HfTiTe6 (Pm)

This crystal was modelled from HfS3 (P21/m) by replacing 50% of the Hf by Ti in an ordered pattern, then replacing S by Te.

Method
We optimised the atoms and lattice with plane-wave r2SCAN+D3(BJ), keeping the symmetry. For comparison we relaxed it with the hybrid HSE06+D3(BJ) and rVV10.

Computing times, on virtual CPUs of a shared AMD EPYC server
Method | k-points | One run
r2SCAN+D3(BJ) | 7×10×4 | 4.8 min on 2 CPUs
rVV10 | 7×10×4 | 3.4 min on 1 CPU
r2SCAN | 7×10×4 | 2.9 min on 1 CPU
HSE06+D3(BJ) | 7×10×4 | 2.9 min on 16 CPUs
One run is the wall time to compute the 8-atom cell from scratch, at fixed geometry with those k-points, plus any analysis of its bands, orbitals and charges, which differs between methods.

HSE06+D3(BJ): In tests on layered crystals, this functional made a layer's own lattice about 1% too small, and put the layers about 3% too close. HSE06+D3(BJ) tends to make a metal's bands too wide and its moments too large, so a GGA is often nearer to measurement. The density of states is a broadened average over interpolated bands, and can be 20% or more from the value at the Fermi level itself.

Structure
The crystal is monoclinic (Pm). Its primitive cell in extended XYZ format, in Å:
8
Lattice="5.909 0 -0.0052 0 3.8319 0 -1.3951 0 9.9391" pbc="T T T"
Te -0.723 2.874 8.25
Te 5.31 0.958 1.745
Te 2.306 2.874 8.309
Te 2.137 0.958 1.671
Te 3.717 2.874 4.413
Te 0.789 0.958 5.409
Ti 0.793 2.874 3.314
Hf 3.726 0.958 6.625

Properties
Formation energy (eV/atom): r2SCAN+D3(BJ) gives −0.648, HSE06+D3(BJ) gives −0.693, rVV10 gives −0.489
Volume per atom (Å³): r2SCAN+D3(BJ) gives 28.13, HSE06+D3(BJ) gives 25.77, rVV10 gives 29.38
Density of states at E_F (states/eV per atom): r2SCAN+D3(BJ) gives 0.27, HSE06+D3(BJ) gives 0.20, rVV10 gives 0.34
Highest phonon at Γ (cm⁻¹): r2SCAN+D3(BJ) gives 256, rVV10 gives 236

It has no band gap in r2SCAN+D3(BJ), and the states at the Fermi level are mainly Te p. It has none in HSE06+D3(BJ) either.

Stability
At 0 K, r2SCAN+D3(BJ) finds no imaginary vibration at the zone centre.